Relaxed structures: SrCaIr3O8

In SrCaIr3O8, one O atom in 16 (site 3 of 4) was replaced by N, F or Cl. All runs used one cell of 26 atoms, in which the atoms and the lattice relaxed.

N substituting for O (site 3 of 4) in SrCaIr3O8 (R3m), 1 in 16, relaxed in PBEsol:
26
Lattice="-3.1151 5.5001 -0.0348 3.1151 5.5001 -0.0348 3.1151 1.8976 -10.1711" pbc="T T T"
Ir 1.557 4.684 -10.168
Ir 4.673 4.684 -10.168
Ir 3.115 7.424 -10.199
O 3.115 5.616 -9.271
O 1.686 8.439 -9.231
O 4.544 8.439 -9.231
O 3.115 10.924 -9.197
Ca 0 7.434 -7.993
Sr 3.115 9.213 -7.37
O 1.377 8.13 -6.171
O 1.738 2.63 -6.137
O 3.115 5.419 -6.096
N 0 5.813 -5.991
Ir 1.553 6.376 -5.165
Ir 1.562 11.876 -5.2
Ir 0 9.131 -5.135
O 0 7.323 -4.185
O 1.737 4.672 -4.095
O 3.115 7.196 -4.109
O 1.378 10.172 -4.13
Ca 0 3.68 -2.872
Sr 3.115 5.556 -2.218
O 0 2.139 -1.041
O -1.358 4.475 -1.037
O 1.358 4.475 -1.037
O 0 7.35 -0.958

F substituting for O (site 3 of 4) in SrCaIr3O8 (R3m), 1 in 16, relaxed in PBEsol:
26
Lattice="-3.1688 5.4531 -0.0085 3.1688 5.4531 -0.0085 3.1688 1.8334 -10.1268" pbc="T T T"
Ir 1.586 4.57 -10.119
Ir 4.751 4.57 -10.119
Ir 3.169 7.288 -10.133
O 3.169 5.474 -9.203
O 1.731 8.281 -9.159
O 4.606 8.281 -9.159
O 3.169 10.74 -9.122
Ca 0 7.332 -8.009
Sr 3.169 9.001 -7.3
F 0 5.66 -6.152
O 1.828 2.582 -6.107
O 1.341 8.035 -6.115
O 3.169 5.477 -5.977
Ir 0 9.091 -5.063
Ir 1.547 0.942 -4.993
Ir 1.622 6.395 -5.001
O 1.745 4.632 -4.081
O 3.169 7.121 -4.072
O 0 7.285 -4.109
O 1.424 10.085 -4.09
Ca 0 3.674 -2.794
Sr 3.169 5.446 -2.173
O 0 2.083 -1.029
O -1.369 4.427 -1.025
O 1.369 4.427 -1.025
O 0 7.284 -0.917

Cl substituting for O (site 3 of 4) in SrCaIr3O8 (R3m), 1 in 16, relaxed in PBEsol:
26
Lattice="-3.2244 5.403 0.3375 3.2244 5.403 0.3375 3.2244 1.1761 -10.4455" pbc="T T T"
O 3.224 4.498 -9.363
O 1.847 7.31 -9.099
O 4.602 7.31 -9.099
O 3.224 9.726 -8.979
Ca 0 6.362 -8.526
Sr 3.224 7.95 -7.12
Cl 0 5.308 -6.019
O 1.851 2.661 -5.949
O 3.224 5.501 -5.736
O 1.374 8.064 -5.612
Ir 1.562 0.916 -5.038
Ir 3.224 3.573 -4.925
Ir 1.662 6.319 -4.701
O 1.831 4.503 -3.838
O 0 7.128 -3.764
O 3.224 7.05 -3.67
O 1.393 9.906 -3.5
Ca 0 3.555 -2.677
Sr 3.224 5.258 -1.953
O 0 1.841 -0.906
O -1.381 4.249 -0.81
O 1.381 4.249 -0.81
O 0 7.075 -0.533
Ir 0 5.188 0.249
Ir -1.616 7.902 0.431
Ir 1.616 7.902 0.431
